Relaxed structures: Ge2SSe

Biaxial strain was applied to Ge2SSe in the (010) plane. Positive strain is tensile. Indices refer to the conventional cell of the ordered crystal (Pmn21). The atoms and the rest of the lattice relaxed, so that the only stress is the imposed one.

Ge2SSe (Pmn21), -1.2% biaxial strain in the (010) plane, relaxed in rev-vdW-DF2 (VASP):
{"group": "Pmn2_1", "cell": {"a": 3.742, "b": 10.864, "c": 4.302}, "sites": [["Ge", "2a", 0, 0.123, 0.3786], ["Ge", "2a", 0, 0.6291, 0.1046], ["S", "2a", 0, 0.9035, 0.5055], ["Se", "2a", 0, 0.3928, 0.0114]]}

Ge2SSe (Pmn21), +1.2% biaxial strain in the (010) plane, relaxed in rev-vdW-DF2 (VASP):
{"group": "Pmn2_1", "cell": {"a": 3.833, "b": 10.756, "c": 4.407}, "sites": [["Ge", "2a", 0, 0.1228, 0.3726], ["Ge", "2a", 0, 0.6304, 0.1114], ["S", "2a", 0, 0.903, 0.5119], ["Se", "2a", 0, 0.3934, 0.0041]]}

Ge2SSe (Pmn21), +2.4% biaxial strain in the (010) plane, relaxed in rev-vdW-DF2 (VASP):
{"group": "Pmn2_1", "cell": {"a": 3.878, "b": 10.692, "c": 4.459}, "sites": [["Ge", "2a", 0, 0.123, 0.371], ["Ge", "2a", 0, 0.6312, 0.1133], ["S", "2a", 0, 0.9032, 0.517], ["Se", "2a", 0, 0.3938, 0.9986]]}

Ge2SSe (Pmn21), +2.4% biaxial strain in the (010) plane, other dimensions held, relaxed in rev-vdW-DF2 (VASP):
{"group": "Pmn2_1", "cell": {"a": 3.878, "b": 10.814, "c": 4.459}, "sites": [["Ge", "2a", 0, 0.1214, 0.3709], ["Ge", "2a", 0, 0.6289, 0.1132], ["S", "2a", 0, 0.9039, 0.5158], ["Se", "2a", 0, 0.394, 0]]}
